Computed properties of BaTiRhP2 (I-4m2)

The starting structure is a calculated one from the Alexandria database (agm005017635).

We optimised the atoms and lattice with plane-wave PBEsol in VASP, keeping the symmetry. We then ran the hybrid HSE06 (VASP) on the result. For comparison we relaxed it with the machine-learned potential PET-MAD-S 1.6.

Computing times, on virtual CPUs of a shared Intel Xeon server
Method | k-points | One run
PBEsol (VASP) | 9×9×9 | not given
r2SCAN (GPAW) | 9×9×9 | 4.9 min on 8 CPUs
HSE06 (VASP) | 8×8×8 | not given
PET-MAD-S 1.6 | n/a | under 1 s on 1 CPU
One run is the wall time to compute the 5-atom cell from scratch, at fixed geometry with those k-points, plus any analysis of its bands, orbitals and charges, which differs between methods. HSE06 (VASP) takes its exact exchange from every second k-point along each axis.

The formation energy's elemental references include orthorhombic P. HSE06 tends to make a metal's bands too wide and its moments too large, so a GGA is often nearer to measurement. The density of states is a broadened average over interpolated bands, and can be 20% or more from the value at the Fermi level itself.

Tetragonal, I-4m2 (No. 119), with a = 3.943 Å, c = 12.877 Å
P 4e (0, 0, 0.3579)
Ti 2c (0, 1/2, 1/4)
Rh 2d (1/2, 0, 1/4)
Ba 2a (0, 0, 0)

At 0 K, PET-MAD-S 1.6 finds no imaginary vibration in a supercell of 20 atoms.

Formation energy (eV/atom): PBEsol gives −1.131, PET-MAD-S 1.6 gives −1.256
Volume per atom (Å³): PBEsol gives 20.02, PET-MAD-S 1.6 gives 21.03
Bulk modulus (GPa): PET-MAD-S 1.6 gives 74
Density of states at E_F (states/eV per atom): PBEsol gives 0.45, HSE06 gives 0.28

It has no band gap in PBEsol, and the states at the Fermi level are mainly Rh d and Ti d. It has none in HSE06 either.